Relaxed structures: Zr3C2Si

In Zr3C2Si, one Si atom in 8 was replaced by Ga or Ge. All runs used one cell of 48 atoms, in which the atoms and the lattice relaxed.

Zr3C2Si (P63/mmc), relaxed in BEEF-vdW (VASP):
{"group": "P6_3/mmc", "cell": {"a": 3.34, "c": 18.894}, "sites": [["C", "4f", "1/3", "2/3", 0.0741], ["Si", "2b", 0, 0, 0.25], ["Zr", "2a", 0, 0, 0], ["Zr", "4f", "1/3", "2/3", 0.6386]]}

Zr3C2Si (P63/mmc), relaxed in r2SCAN+SOC (our DFT code):
{"group": "P6_3/mmc", "cell": {"a": 3.343, "c": 18.864}, "sites": [["C", "4f", "1/3", "2/3", 0.5742], ["Si", "2b", 0, 0, 0.25], ["Zr", "2a", 0, 0, 0], ["Zr", "4f", "1/3", "2/3", 0.1386]]}

Zr3C2Si (P63/mmc), relaxed in HSE06 (our DFT code):
{"group": "P6_3/mmc", "cell": {"a": 3.324, "c": 18.829}, "sites": [["C", "4f", "1/3", "2/3", 0.574], ["Si", "2b", 0, 0, 0.25], ["Zr", "2a", 0, 0, 0], ["Zr", "4f", "1/3", "2/3", 0.1381]]}

Ga substituting for Si in Zr3C2Si (P63/mmc), 1 in 8, relaxed in r2SCAN (our DFT code):
{"group": "P-6m2", "cell": {"a": 6.689, "c": 18.915}, "sites": [["C", "2h", "1/3", "2/3", 0.1772], ["C", "2i", "2/3", "1/3", 0.3249], ["C", "6n", 0.1665, 0.333, 0.3247], ["C", "6n", 0.3349, 0.1674, 0.1762], ["Ga", "1a", 0, 0, 0], ["Si", "1b", 0, 0, 0.5], ["Si", "3j", 0.0154, 0.5077, 0], ["Si", "3k", 0.003, 0.5015, 0.5], ["Zr", "2g", 0, 0, 0.2508], ["Zr", "2h", "1/3", "2/3", 0.3885], ["Zr", "2i", "2/3", "1/3", 0.1103], ["Zr", "6n", 0.1671, 0.3342, 0.1133], ["Zr", "6n", 0.3333, 0.1667, 0.3889], ["Zr", "6n", 0.5004, 0.0008, 0.2507]]}

Ga substituting for Si in Zr3C2Si (P63/mmc), 1 in 8, relaxed in PBEsol (our DFT code):
{"group": "P-6m2", "cell": {"a": 6.617, "c": 18.839}, "sites": [["C", "2h", "1/3", "2/3", 0.1777], ["C", "2i", "2/3", "1/3", 0.3245], ["C", "6n", 0.1666, 0.3331, 0.3243], ["C", "6n", 0.3349, 0.1675, 0.1766], ["Ga", "1a", 0, 0, 0], ["Si", "1b", 0, 0, 0.5], ["Si", "3j", 0.0169, 0.5085, 0], ["Si", "3k", 0.0014, 0.5007, 0.5], ["Zr", "2g", 0, 0, 0.2508], ["Zr", "2h", "1/3", "2/3", 0.3882], ["Zr", "2i", "2/3", "1/3", 0.1107], ["Zr", "6n", 0.1672, 0.3344, 0.1139], ["Zr", "6n", 0.3333, 0.1666, 0.3885], ["Zr", "6n", 0.5004, 0.0008, 0.2508]]}

Ga substituting for Si in Zr3C2Si (P63/mmc), 1 in 8, relaxed in BEEF-vdW (VASP):
{"group": "P-6m2", "cell": {"a": 6.684, "c": 18.961}, "sites": [["C", "2h", "1/3", "2/3", 0.1777], ["C", "2i", "2/3", "1/3", 0.3249], ["C", "6n", 0.1665, 0.333, 0.3247], ["C", "6n", 0.335, 0.1675, 0.1766], ["Ga", "1a", 0, 0, 0], ["Si", "1b", 0, 0, 0.5], ["Si", "3j", 0.0168, 0.5084, 0], ["Si", "3k", 0.0023, 0.5012, 0.5], ["Zr", "2g", 0, 0, 0.251], ["Zr", "2h", "1/3", "2/3", 0.3886], ["Zr", "2i", "2/3", "1/3", 0.1104], ["Zr", "6n", 0.1673, 0.3346, 0.1138], ["Zr", "6n", 0.3333, 0.1667, 0.389], ["Zr", "6n", 0.5005, 0.001, 0.251]]}

Ga substituting for Si in Zr3C2Si (P63/mmc), 1 in 8, relaxed in r2SCAN+SOC (our DFT code):
{"group": "P-6m2", "cell": {"a": 6.688, "c": 18.917}, "sites": [["C", "2h", "1/3", "2/3", 0.1773], ["C", "2i", "2/3", "1/3", 0.3249], ["C", "6n", 0.1665, 0.333, 0.3247], ["C", "6n", 0.3349, 0.1674, 0.1763], ["Ga", "1a", 0, 0, 0], ["Si", "1b", 0, 0, 0.5], ["Si", "3j", 0.016, 0.508, 0], ["Si", "3k", 0.0028, 0.5014, 0.5], ["Zr", "2g", 0, 0, 0.2508], ["Zr", "2h", "1/3", "2/3", 0.3886], ["Zr", "2i", "2/3", "1/3", 0.1104], ["Zr", "6n", 0.1671, 0.3343, 0.1134], ["Zr", "6n", 0.3333, 0.1667, 0.389], ["Zr", "6n", 0.5004, 0.0008, 0.2508]]}

Ga substituting for Si in Zr3C2Si (P63/mmc), 1 in 8, relaxed in HSE06 (our DFT code):
{"group": "P-6m2", "cell": {"a": 6.65, "c": 18.884}, "sites": [["C", "2h", "1/3", "2/3", 0.1775], ["C", "2i", "2/3", "1/3", 0.3248], ["C", "6n", 0.1665, 0.3329, 0.3245], ["C", "6n", 0.3349, 0.1675, 0.1765], ["Ga", "1a", 0, 0, 0], ["Si", "1b", 0, 0, 0.5], ["Si", "3j", 0.0165, 0.5082, 0], ["Si", "3k", 0.0036, 0.5018, 0.5], ["Zr", "2g", 0, 0, 0.2508], ["Zr", "2h", "1/3", "2/3", 0.3879], ["Zr", "2i", "2/3", "1/3", 0.1109], ["Zr", "6n", 0.1672, 0.3344, 0.1141], ["Zr", "6n", 0.3333, 0.1666, 0.3885], ["Zr", "6n", 0.5004, 0.0009, 0.2509]]}

Ge substituting for Si in Zr3C2Si (P63/mmc), 1 in 8, relaxed in r2SCAN (our DFT code):
{"group": "P-6m2", "cell": {"a": 6.689, "c": 18.883}, "sites": [["C", "2h", "1/3", "2/3", 0.1765], ["C", "2i", "2/3", "1/3", 0.3244], ["C", "6n", 0.1666, 0.3333, 0.3244], ["C", "6n", 0.3338, 0.1669, 0.1759], ["Ge", "1a", 0, 0, 0], ["Si", "1b", 0, 0, 0.5], ["Si", "3j", 0.0063, 0.5031, 0], ["Si", "3k", 0.0003, 0.5002, 0.5], ["Zr", "2g", 0, 0, 0.2503], ["Zr", "2h", "1/3", "2/3", 0.3886], ["Zr", "2i", "2/3", "1/3", 0.111], ["Zr", "6n", 0.1672, 0.3344, 0.1123], ["Zr", "6n", 0.3333, 0.1666, 0.3887], ["Zr", "6n", 0.5002, 0.0003, 0.2503]]}

Ge substituting for Si in Zr3C2Si (P63/mmc), 1 in 8, relaxed in PBEsol (our DFT code):
{"group": "P-6m2", "cell": {"a": 6.618, "c": 18.792}, "sites": [["C", "2h", "1/3", "2/3", 0.1769], ["C", "2i", "2/3", "1/3", 0.3241], ["C", "6n", 0.1667, 0.3334, 0.3241], ["C", "6n", 0.3338, 0.1669, 0.1763], ["Ge", "1a", 0, 0, 0], ["Si", "1b", 0, 0, 0.5], ["Si", "3j", 0.0063, 0.5031, 0], ["Si", "3k", 0.5004, 0.0009, 0.5], ["Zr", "2g", 0, 0, 0.2503], ["Zr", "2h", "1/3", "2/3", 0.3884], ["Zr", "2i", "2/3", "1/3", 0.1113], ["Zr", "6n", 0.1671, 0.3343, 0.1126], ["Zr", "6n", 0.3333, 0.1666, 0.3884], ["Zr", "6n", 0.5001, 0.0003, 0.2503]]}

Ge substituting for Si in Zr3C2Si (P63/mmc), 1 in 8, relaxed in BEEF-vdW (VASP):
{"group": "P-6m2", "cell": {"a": 6.684, "c": 18.923}, "sites": [["C", "2h", "1/3", "2/3", 0.177], ["C", "2i", "2/3", "1/3", 0.3244], ["C", "6n", 0.1666, 0.3333, 0.3244], ["C", "6n", 0.3339, 0.167, 0.1762], ["Ge", "1a", 0, 0, 0], ["Si", "1b", 0, 0, 0.5], ["Si", "3j", 0.0072, 0.5036, 0], ["Si", "3k", 0.0003, 0.5001, 0.5], ["Zr", "2g", 0, 0, 0.2504], ["Zr", "2h", "1/3", "2/3", 0.3888], ["Zr", "2i", "2/3", "1/3", 0.111], ["Zr", "6n", 0.1673, 0.3346, 0.1126], ["Zr", "6n", 0.3333, 0.1666, 0.3888], ["Zr", "6n", 0.5002, 0.0004, 0.2505]]}

Ge substituting for Si in Zr3C2Si (P63/mmc), 1 in 8, relaxed in r2SCAN+SOC (our DFT code):
{"group": "P-6m2", "cell": {"a": 6.689, "c": 18.881}, "sites": [["C", "2h", "1/3", "2/3", 0.1765], ["C", "2i", "2/3", "1/3", 0.3244], ["C", "6n", 0.1666, 0.3333, 0.3244], ["C", "6n", 0.3338, 0.1669, 0.1759], ["Ge", "1a", 0, 0, 0], ["Si", "1b", 0, 0, 0.5], ["Si", "3j", 0.0063, 0.5032, 0], ["Si", "3k", 0.0003, 0.5002, 0.5], ["Zr", "2g", 0, 0, 0.2503], ["Zr", "2h", "1/3", "2/3", 0.3886], ["Zr", "2i", "2/3", "1/3", 0.111], ["Zr", "6n", 0.1672, 0.3344, 0.1123], ["Zr", "6n", 0.3333, 0.1666, 0.3887], ["Zr", "6n", 0.5002, 0.0003, 0.2503]]}

Ge substituting for Si in Zr3C2Si (P63/mmc), 1 in 8, relaxed in HSE06 (our DFT code):
{"group": "P-6m2", "cell": {"a": 6.65, "c": 18.846}, "sites": [["C", "2h", "1/3", "2/3", 0.1767], ["C", "2i", "2/3", "1/3", 0.3243], ["C", "6n", 0.1666, 0.3333, 0.3243], ["C", "6n", 0.3338, 0.1669, 0.1762], ["Ge", "1a", 0, 0, 0], ["Si", "1b", 0, 0, 0.5], ["Si", "3j", 0.0062, 0.5031, 0], ["Si", "3k", 0.0003, 0.5001, 0.5], ["Zr", "2g", 0, 0, 0.2503], ["Zr", "2h", "1/3", "2/3", 0.3882], ["Zr", "2i", "2/3", "1/3", 0.1116], ["Zr", "6n", 0.1672, 0.3344, 0.1129], ["Zr", "6n", 0.3333, 0.1666, 0.3882], ["Zr", "6n", 0.5002, 0.0003, 0.2504]]}
